Crystal record: RhCo3Pt2 (P2/m)

RhCo3Pt2 was modelled from FeCo3Ni2 (P2/m; itself made from Co by substitution) by replacing Ni by Pt, then replacing Fe by Rh.

Structure relaxed by PBEsol in our DFT code. Also run on that structure: TASK (VASP). Relaxed separately: the machine-learned potential PET-OMat-S.

Computing times, on virtual CPUs of a shared AMD EPYC server
Method | k-points | One run
PBEsol (our DFT code) | 9×14×6 | 2.1 min on 1 CPU
TASK (VASP) | 9×14×6 | not given
r2SCAN (our DFT code) | 9×14×6 | 71 s on 2 CPUs
PET-OMat-S | n/a | under 1 s on 1 CPU
PBEsol+DMFT (w2dynamics) | 14×8×6 | not given
One run is the wall time to compute the 6-atom cell from scratch, at fixed geometry with those k-points, plus any analysis of its bands, orbitals and charges, which differs between methods. DMFT's k-points and times are for primitive cells, which can have fewer atoms, and one run covers its bands and all the iterations of its loop.

TASK is a meta-GGA for band gaps, whose exchange depends strongly on the kinetic energy density, with LDA correlation. The density of states is a broadened average over interpolated bands, and can be 20% or more from the value at the Fermi level itself. Bulk RhCo3Pt2 was computed with parallel spins. At its relaxed geometry under PBEsol, the lower of two antiparallel starts ends about 30 meV per magnetic atom higher, and no other order was tried.

The crystal is monoclinic (P2/m). Its primitive cell in JSON:
{"lattice_angstrom": [[4.4947, 0.0, 0.0671], [0.0, 2.6424, 0.0], [0.0933, 0.0, 6.423]], "species": ["Rh", "Co", "Co", "Co", "Pt", "Pt"], "fractional": [[0.0, 0.0, 0.0], [0.17, 0.5, 0.6721], [0.5, 0.5, 0.0], [0.83, 0.5, 0.3279], [0.3291, 0.0, 0.3319], [0.6709, 0.0, 0.6681]]}

Formation energy (eV/atom): PBEsol gives −0.017, PET-OMat-S gives −0.042
Spin moment per atom (μB): PBEsol gives 1.14, TASK gives 1.35
Volume per atom (Å³): PBEsol gives 12.71, PET-OMat-S gives 13.17
Bulk modulus (GPa): PBEsol gives 244, PET-OMat-S gives 106
Density of states at E_F (states/eV per atom): PBEsol gives 1.30, TASK gives 1.00

It has no band gap in PBEsol, and the states at the Fermi level are mainly Co d. Local-orbital PBEsol in the program CP2K has no result, as it didn't converge within the allowed steps. The hybrid HSE06 in our DFT code has no result, as it relaxes the crystal to another structure. Dynamical mean-field theory (PBEsol+DMFT in w2dynamics; U = 7.3 eV and J = 0.88 eV on Co d; U = 4.5 eV and J = 0.67 eV on Rh d) describes the paramagnet at 600 K. Such results depend on U and J. The paramagnet is a metal whose quasiparticles are damped, so its mass enhancement is rough. It has a mass enhancement of 2.3 and unscreened d moments of up to 1.1 μB.

At 0 K, PBEsol finds no imaginary vibration at the zone centre.